Relaxed structures: LiSrCrF6

One point defect at a time was put into LiSrCrF6: F vacancy; F interstitial; H interstitial. The perfect cell has 27 atoms. Its lattice was held, and the atoms relaxed.

LiSrCrF6 (P312), spin-polarized, relaxed in r2SCAN (VASP):
{"group": "P312", "cell": {"a": 5.144, "c": 5.233}, "sites": [["Cr", "1e", "2/3", "1/3", 0], ["F", "6l", 0.3477, 0.0409, 0.2077], ["Li", "1a", 0, 0, 0], ["Sr", "1d", "1/3", "2/3", 0.5]]}

LiSrCrF6 (P312), spin-polarized, relaxed in PBEsol (VASP):
{"group": "P312", "cell": {"a": 5.154, "c": 5.194}, "sites": [["Cr", "1e", "2/3", "1/3", 0], ["F", "6l", 0.3503, 0.041, 0.2086], ["Li", "1a", 0, 0, 0], ["Sr", "1d", "1/3", "2/3", 0.5]]}

A neutral F vacancy in LiSrCrF6 (P312), 27-atom cell, spin-polarized, relaxed in r2SCAN (VASP):
26
Lattice="2.5719 -4.4546 -5.2334 -5.1437 0 -5.2334 2.5719 4.4546 -5.2334" pbc="T T T"
F 0.588 -1.404 -11.757
F -1.746 0.196 -11.551
F 3.393 0.198 -11.616
F -1.888 2.917 -11.57
F -1.606 -3.225 -11.508
F 0.998 1.443 -11.531
Li 0.004 -0.053 -10.527
Cr -2.567 1.515 -10.461
Cr 2.573 1.491 -10.45
F -0.706 -1.565 -9.371
F 1.72 0.135 -9.399
F -0.97 1.386 -9.419
Sr -2.576 -1.447 -7.869
Sr 2.661 -1.547 -7.823
Sr -0.03 2.924 -7.834
F 0.758 -1.54 -6.25
F -1.621 0.113 -6.294
F 0.962 1.445 -6.254
Li -0.005 0.001 -5.171
Cr -2.544 1.441 -5.211
F 1.606 -3.129 -4.165
F 1.984 2.994 -4.153
F -0.651 -1.575 -4.073
F 1.679 0.272 -4.088
F -0.986 1.302 -4.045
Li -0.155 -0.014 -0.19

A neutral F vacancy in LiSrCrF6 (P312), 27-atom cell, spin-polarized, relaxed in PBEsol (VASP):
26
Lattice="2.5772 -4.4639 -5.1944 -5.1545 0 -5.1944 2.5772 4.4639 -5.1944" pbc="T T T"
F 0.615 -1.412 -11.657
F -1.754 0.193 -11.462
F 3.393 0.199 -11.53
F 1.005 1.447 -11.451
F -1.876 2.919 -11.473
F -1.601 -3.206 -11.418
Li 0.014 -0.053 -10.442
Cr -2.571 1.517 -10.38
Cr 2.574 1.492 -10.371
F -0.704 -1.594 -9.285
F 1.729 0.144 -9.314
F -0.985 1.397 -9.332
Sr -2.577 -1.456 -7.809
Sr 2.652 -1.545 -7.764
Sr -0.026 2.93 -7.77
F -1.644 0.126 -6.261
F 0.749 -1.558 -6.221
F 0.984 1.446 -6.228
Li 0.001 -0.003 -5.161
Cr -2.549 1.443 -5.171
F 1.595 -3.121 -4.125
F -0.669 -1.584 -4.052
F 1.696 0.256 -4.066
F 1.963 2.981 -4.117
F -0.986 1.324 -4.031
Li -0.151 -0.002 -0.176

A neutral F interstitial in LiSrCrF6 (P312), 27-atom cell, spin-polarized, relaxed in r2SCAN (VASP):
28
Lattice="2.5719 -4.4546 -5.2334 -5.1437 0 -5.2334 2.5719 4.4546 -5.2334" pbc="T T T"
F 0.123 -1.807 -12.02
F -1.675 0.091 -11.478
F 1.04 1.265 -11.516
F -1.803 2.832 -11.549
F -1.513 -3.25 -11.42
F 3.499 0.148 -11.428
F 1.717 -1.916 -10.465
Cr -2.55 1.444 -10.47
Li 0.024 0.074 -10.351
Cr 2.591 1.466 -10.375
Li -2.566 4.412 -10.415
F -0.629 -1.531 -9.438
F -1.003 1.37 -9.322
F 1.695 0.28 -9.184
Sr 2.632 -1.604 -7.861
Sr -2.488 -1.488 -7.807
Sr -0.044 3.013 -7.744
F 1.091 1.27 -6.389
F 0.708 -1.608 -6.294
F -1.604 0.178 -6.217
Li 0.068 -0.078 -5.204
Cr -2.448 1.529 -5.22
F -3.496 0.281 -4.177
F 1.889 2.899 -4.211
F 1.597 -3.043 -4.068
F -0.725 -1.561 -4.131
F 1.66 0.201 -4.083
F -1.366 0.965 -3.727

A neutral F interstitial in LiSrCrF6 (P312), 27-atom cell, spin-polarized, relaxed in PBEsol (VASP):
28
Lattice="2.5772 -4.4639 -5.1944 -5.1545 0 -5.1944 2.5772 4.4639 -5.1944" pbc="T T T"
F 0.119 -1.788 -11.928
F -1.807 2.824 -11.47
F -1.698 0.093 -11.4
F 1.045 1.29 -11.428
F -1.512 -3.249 -11.343
F 3.485 0.153 -11.343
F 1.719 -1.913 -10.387
Cr -2.555 1.446 -10.392
Li 0.015 0.057 -10.293
Cr 2.594 1.471 -10.294
Li -2.573 4.424 -10.338
F -0.629 -1.549 -9.346
F -1.009 1.383 -9.256
F 1.717 0.279 -9.112
Sr 2.634 -1.611 -7.804
Sr -2.499 -1.492 -7.746
Sr -0.052 3.014 -7.682
F 1.099 1.289 -6.339
F 0.717 -1.623 -6.244
F -1.609 0.192 -6.197
Li 0.064 -0.078 -5.153
Cr -2.447 1.535 -5.182
F 1.889 2.888 -4.176
F -0.734 -1.578 -4.089
F 1.684 0.195 -4.051
F -3.486 0.273 -4.143
F 1.59 -3.04 -4.03
F -1.349 0.959 -3.705

A neutral H interstitial in LiSrCrF6 (P312), 27-atom cell, spin-polarized, relaxed in r2SCAN (VASP):
28
Lattice="2.5719 -4.4546 -5.2334 -5.1437 0 -5.2334 2.5719 4.4546 -5.2334" pbc="T T T"
F 0.37 -1.347 -11.917
F -1.833 -3.262 -11.709
F 3.277 0.089 -11.557
F -1.667 0.342 -11.644
F -1.92 2.959 -11.571
F 0.952 1.455 -11.53
Cr -0.056 -2.778 -10.656
Li -0.045 0.075 -10.55
Cr 2.528 1.467 -10.461
F -0.785 -1.389 -9.491
F -0.999 1.412 -9.453
F 1.629 0.146 -9.399
Sr -2.575 -1.418 -7.851
Sr 2.686 -1.388 -7.776
Sr -0.097 2.793 -7.798
F -1.555 0.337 -6.414
F 0.688 -1.593 -6.33
F 0.975 1.342 -6.293
Li 2.385 -4.445 -5.437
Li 0.045 -0.077 -5.263
Cr 2.565 1.531 -5.262
F 1.55 -3.118 -4.16
F 1.748 0.155 -4.226
F 1.865 2.946 -4.194
F -0.721 -1.581 -4.129
F -2.938 0.377 -3.894
F -0.726 1.04 -3.683
H -1.689 0.718 -3.617

A neutral H interstitial in LiSrCrF6 (P312), 27-atom cell, spin-polarized, relaxed in PBEsol (VASP):
28
Lattice="2.5772 -4.4639 -5.1944 -5.1545 0 -5.1944 2.5772 4.4639 -5.1944" pbc="T T T"
F 0.386 -1.359 -11.825
F -1.834 -3.247 -11.601
F -1.679 0.329 -11.554
F 3.271 0.094 -11.472
F 0.957 1.464 -11.454
F -1.91 2.957 -11.484
Cr -0.045 -2.776 -10.582
Li -0.041 0.076 -10.458
Cr 2.527 1.473 -10.382
F -0.78 -1.415 -9.415
F -1.013 1.426 -9.371
F 1.639 0.153 -9.319
Sr -2.58 -1.419 -7.798
Sr 2.677 -1.401 -7.718
Sr -0.092 2.805 -7.736
F -1.58 0.352 -6.386
F 0.681 -1.604 -6.291
F 0.989 1.35 -6.262
Li 2.382 -4.455 -5.398
Li 0.036 -0.076 -5.234
Cr 2.571 1.532 -5.225
F 1.767 0.151 -4.199
F 1.855 2.937 -4.161
F 1.537 -3.109 -4.119
F -0.738 -1.593 -4.098
F -2.915 0.384 -3.871
H -1.699 0.719 -3.598
F -0.703 1.03 -3.638
